Relaxed structures: Mg2OsH6

In Mg2OsH6, one Mg atom in 8 was replaced by Na, Sc or Sr. All runs used one cell of 36 atoms, in which the atoms and the lattice relaxed.

Mg2OsH6 (Fm-3m), relaxed in MS2 (VASP):
{"group": "Fm-3m", "cell": {"a": 6.611}, "sites": [["H", "24e", 0, 0, 0.256], ["Mg", "8c", 0.25, 0.25, 0.25], ["Os", "4a", 0, 0, 0]]}

Na substituting for Mg in Mg2OsH6 (Fm-3m), 1 in 8, spin-polarized, relaxed in PBEsol (VASP):
{"group": "P-43m", "cell": {"a": 6.671}, "sites": [["H", "12i", 0.0106, 0.2526, 0.2526], ["H", "12i", 0.2477, 0.2477, 0.5021], ["Mg", "1a", 0, 0, 0], ["Mg", "3c", 0, 0.5, 0.5], ["Mg", "3d", 0, 0, 0.5], ["Na", "1b", 0.5, 0.5, 0.5], ["Os", "4e", 0.2429, 0.2429, 0.7571]]}

Sc substituting for Mg in Mg2OsH6 (Fm-3m), 1 in 8, spin-polarized, relaxed in PBEsol (VASP):
{"group": "P-43m", "cell": {"a": 6.617}, "sites": [["H", "12i", 0.0056, 0.249, 0.249], ["H", "12i", 0.2544, 0.2544, 0.4898], ["Mg", "1a", 0, 0, 0], ["Mg", "3c", 0, 0.5, 0.5], ["Mg", "3d", 0, 0, 0.5], ["Os", "4e", 0.2516, 0.2516, 0.7484], ["Sc", "1b", 0.5, 0.5, 0.5]]}

Sr substituting for Mg in Mg2OsH6 (Fm-3m), 1 in 8, relaxed in PBEsol (VASP):
{"group": "P-43m", "cell": {"a": 6.746}, "sites": [["H", "12i", 0.0086, 0.2442, 0.2442], ["H", "12i", 0.2381, 0.2381, 0.5042], ["Mg", "1a", 0, 0, 0], ["Mg", "3c", 0, 0.5, 0.5], ["Mg", "3d", 0, 0, 0.5], ["Os", "4e", 0.2418, 0.2418, 0.7582], ["Sr", "1b", 0.5, 0.5, 0.5]]}

Sr substituting for Mg in Mg2OsH6 (Fm-3m), 1 in 8, relaxed in MS2 (VASP):
{"group": "P-43m", "cell": {"a": 6.75}, "sites": [["H", "12i", 0.0083, 0.244, 0.244], ["H", "12i", 0.2372, 0.2372, 0.5047], ["Mg", "1a", 0, 0, 0], ["Mg", "3c", 0, 0.5, 0.5], ["Mg", "3d", 0, 0, 0.5], ["Os", "4e", 0.2414, 0.2414, 0.7586], ["Sr", "1b", 0.5, 0.5, 0.5]]}
